Relaxed structures: GeSiN2O

A uniaxial stress strained GeSiN2O along [010]. Positive strain is tensile. Indices refer to the conventional cell of the ordered crystal (Cc). The atoms and the rest of the lattice relaxed, so that the only stress is the imposed one.

GeSiN2O (Cc), relaxed in PBEsol (VASP):
{"group": "Cc", "cell": {"a": 9.148, "b": 5.646, "c": 4.991, "beta": 90.69}, "sites": [["Ge", "4a", 0.3224, 0.3424, 0.7759], ["N", "4a", 0.2115, 0.115, 0.6086], ["N", "4a", 0.2864, 0.364, 0.1332], ["O", "4a", 0.0057, 0.2294, 0.2046], ["Si", "4a", 0.1739, 0.1499, 0.2704]]}

GeSiN2O (Cc), relaxed in BLYP (SIESTA):
{"group": "Cc", "cell": {"a": 9.286, "b": 5.733, "c": 5.092, "beta": 90.86}, "sites": [["Ge", "4a", 0.3229, 0.3405, 0.7771], ["N", "4a", 0.2081, 0.1136, 0.608], ["N", "4a", 0.2895, 0.3608, 0.1371], ["O", "4a", 0.0068, 0.2397, 0.1994], ["Si", "4a", 0.1727, 0.1508, 0.2711]]}

GeSiN2O (Cc), -2% uniaxial strain along [010], relaxed in PBEsol (VASP):
{"group": "Cc", "cell": {"a": 9.186, "b": 5.532, "c": 4.995, "beta": 90.62}, "sites": [["Ge", "4a", 0.3244, 0.3388, 0.7763], ["N", "4a", 0.2077, 0.1167, 0.6087], ["N", "4a", 0.2898, 0.3624, 0.1336], ["O", "4a", 0.0059, 0.2404, 0.2036], ["Si", "4a", 0.1722, 0.1532, 0.2705]]}

GeSiN2O (Cc), -2% uniaxial strain along [010], relaxed in BLYP (SIESTA):
{"group": "Cc", "cell": {"a": 9.327, "b": 5.618, "c": 5.093, "beta": 90.79}, "sites": [["Ge", "4a", 0.3248, 0.3371, 0.7772], ["N", "4a", 0.2046, 0.1156, 0.6082], ["N", "4a", 0.2925, 0.3592, 0.1374], ["O", "4a", 0.007, 0.2497, 0.1989], ["Si", "4a", 0.1711, 0.154, 0.271]]}

GeSiN2O (Cc), -1% uniaxial strain along [010], relaxed in PBEsol (VASP):
{"group": "Cc", "cell": {"a": 9.168, "b": 5.589, "c": 4.994, "beta": 90.65}, "sites": [["Ge", "4a", 0.3234, 0.3406, 0.7761], ["N", "4a", 0.2097, 0.1159, 0.6086], ["N", "4a", 0.2881, 0.3632, 0.1333], ["O", "4a", 0.0058, 0.2347, 0.2042], ["Si", "4a", 0.173, 0.1515, 0.2705]]}

GeSiN2O (Cc), -1% uniaxial strain along [010], relaxed in BLYP (SIESTA):
{"group": "Cc", "cell": {"a": 9.306, "b": 5.675, "c": 5.093, "beta": 90.82}, "sites": [["Ge", "4a", 0.3239, 0.3388, 0.7771], ["N", "4a", 0.2063, 0.1146, 0.6081], ["N", "4a", 0.291, 0.36, 0.1372], ["O", "4a", 0.0069, 0.2448, 0.1992], ["Si", "4a", 0.1719, 0.1524, 0.2711]]}

GeSiN2O (Cc), +1% uniaxial strain along [010], relaxed in PBEsol (VASP):
{"group": "Cc", "cell": {"a": 9.129, "b": 5.702, "c": 4.988, "beta": 90.73}, "sites": [["Ge", "4a", 0.3215, 0.3442, 0.7757], ["N", "4a", 0.2135, 0.1144, 0.6086], ["N", "4a", 0.2847, 0.3646, 0.133], ["O", "4a", 0.0056, 0.2235, 0.205], ["Si", "4a", 0.1748, 0.1481, 0.2704]]}

GeSiN2O (Cc), +1% uniaxial strain along [010], relaxed in BLYP (SIESTA):
{"group": "Cc", "cell": {"a": 9.264, "b": 5.79, "c": 5.09, "beta": 90.91}, "sites": [["Ge", "4a", 0.322, 0.3421, 0.777], ["N", "4a", 0.2098, 0.1129, 0.6081], ["N", "4a", 0.2881, 0.3615, 0.1369], ["O", "4a", 0.0066, 0.235, 0.1996], ["Si", "4a", 0.1735, 0.1493, 0.2711]]}

GeSiN2O (Cc), +2% uniaxial strain along [010], relaxed in PBEsol (VASP):
{"group": "Cc", "cell": {"a": 9.107, "b": 5.758, "c": 4.984, "beta": 90.77}, "sites": [["Ge", "4a", 0.3205, 0.3458, 0.7755], ["N", "4a", 0.2152, 0.1138, 0.6087], ["N", "4a", 0.2831, 0.3651, 0.1329], ["O", "4a", 0.0056, 0.2182, 0.2052], ["Si", "4a", 0.1756, 0.1466, 0.2703]]}

GeSiN2O (Cc), +2% uniaxial strain along [010], relaxed in BLYP (SIESTA):
{"group": "Cc", "cell": {"a": 9.244, "b": 5.847, "c": 5.087, "beta": 90.96}, "sites": [["Ge", "4a", 0.3211, 0.3436, 0.7769], ["N", "4a", 0.2115, 0.1122, 0.6081], ["N", "4a", 0.2866, 0.3621, 0.1369], ["O", "4a", 0.0065, 0.2302, 0.1996], ["Si", "4a", 0.1743, 0.1478, 0.2711]]}

GeSiN2O (Cc), +2% uniaxial strain along [010], other dimensions held, relaxed in PBEsol (VASP):
{"group": "Cc", "cell": {"a": 9.148, "b": 5.758, "c": 4.991, "beta": 90.69}, "sites": [["Ge", "4a", 0.3206, 0.3459, 0.7752], ["N", "4a", 0.216, 0.1136, 0.6081], ["N", "4a", 0.2822, 0.3654, 0.1321], ["O", "4a", 0.0056, 0.2158, 0.2071], ["Si", "4a", 0.1756, 0.1464, 0.2703]]}

GeSiN2O (Cc), +2% uniaxial strain along [010], other dimensions held, relaxed in BLYP (SIESTA):
{"group": "Cc", "cell": {"a": 9.286, "b": 5.847, "c": 5.092, "beta": 90.86}, "sites": [["Ge", "4a", 0.3212, 0.3436, 0.7766], ["N", "4a", 0.2122, 0.1121, 0.6077], ["N", "4a", 0.2858, 0.3624, 0.1362], ["O", "4a", 0.0066, 0.2283, 0.201], ["Si", "4a", 0.1743, 0.1477, 0.2712]]}
